Crystal record: Y2STeSe (Cm)

This crystal was built from Bi2SSe2 (R3m) by replacing Bi by Y, then replacing 50% of the Se by Te in an ordered pattern.

Structure relaxed by r2SCAN+D3(BJ) in the program VASP. Also run on that structure: G0W0@r2SCAN (VASP). Relaxed separately: rev-vdW-DF2 (VASP).

Computing times, on virtual CPUs of a shared Intel Xeon server
Method | k-points | One run
r2SCAN+D3(BJ) (VASP) | 5×5×3 | not given
r2SCAN+D3(BJ) (GPAW) | 5×5×3 | 16 min on 8 CPUs
rev-vdW-DF2 (VASP) | 5×5×3 | not given
r2SCAN+rVV10 (VASP) | 5×5×3 | not given
TASK (GPAW) | 5×5×3 | 14 min on 8 CPUs
DD-PBE0 (VASP) | 3×3×2 | not given
HSE06+D3(BJ) (VASP) | 3×3×2 | not given
G0W0@r2SCAN (VASP) | 2×2×2 | not given
evGW0@r2SCAN (VASP) | 2×2×2 | not given
One run is the wall time to compute the 15-atom cell from scratch, at fixed geometry with those k-points, plus any analysis of its bands, orbitals and charges, which differs between methods. One run of DD-PBE0 (VASP) leaves out the run for its permittivity.

The G0W0@r2SCAN gap is rough, as its basis and k-mesh aren't fully converged. Spin-orbit coupling is left out of the properties listed below, though the crystal holds Te. The formation energy's elemental references include the S8 molecule.

The crystal is monoclinic, Cm (No. 8), with a = 7.225 Å, b = 12.506 Å, c = 10.041 Å, β = 104.0°. Its sites are S 4b (0.497, 0.3360, 0.4854), 2a (0.491, 0, 0.4856); Te 4b (0.052, 0.3358, 0.1642), 2a (0.269, 0, 0.7980); Se 2a (0.050, 0, 0.1328), 4b (0.265, 0.3324, 0.7969); Y 4b (0.156, 0.1684, 0.9920), 2a (0.678, 0, 0.9925), 4b (0.369, 0.1701, 0.5963), 2a (0.859, 0, 0.5980).

At 0 K, the machine-learned potential MACE-MPA-0+D3(BJ) finds no imaginary vibration in a supercell of 60 atoms. Its r2SCAN+D3(BJ) energy of mixing from Y2SSe2 and Y2STe2 in the R3m structure is +16 meV/atom.

Property | r2SCAN+D3(BJ) | G0W0@r2SCAN | rev-vdW-DF2
Band gap (eV) | 1.87 | 2.59 | 1.39
Formation energy (eV/atom) | −2.038 | n/a | −1.795
Volume per atom (Å³) | 29.35 | n/a | 29.06
Harmonic-mean hole mass (m_e) | 1.20 | n/a | 0.74

In r2SCAN+D3(BJ) the gap is indirect; the conduction edge is mainly Y d. The self-consistent evGW0@r2SCAN in the program VASP gives a band gap of 2.64 eV.